Relaxed structures: NaCuVO4

In NaCuVO4, every Cu atom was replaced by Mg, Ni or Zn. Each began in the structure of NaCuVO4, and the atoms and the lattice relaxed within its symmetry.

NaMgVO4 (Cmcm), relaxed in PBEsol (GPAW):
{"group": "Cmcm", "cell": {"a": 5.599, "b": 8.808, "c": 6.758}, "sites": [["Mg", "4a", 0, 0, 0], ["Na", "4c", 0, 0.3182, 0.75], ["O", "8f", 0, 0.2272, 0.0541], ["O", "8g", 0.2458, 0.0402, 0.75], ["V", "4c", 0, 0.344, 0.25]]}
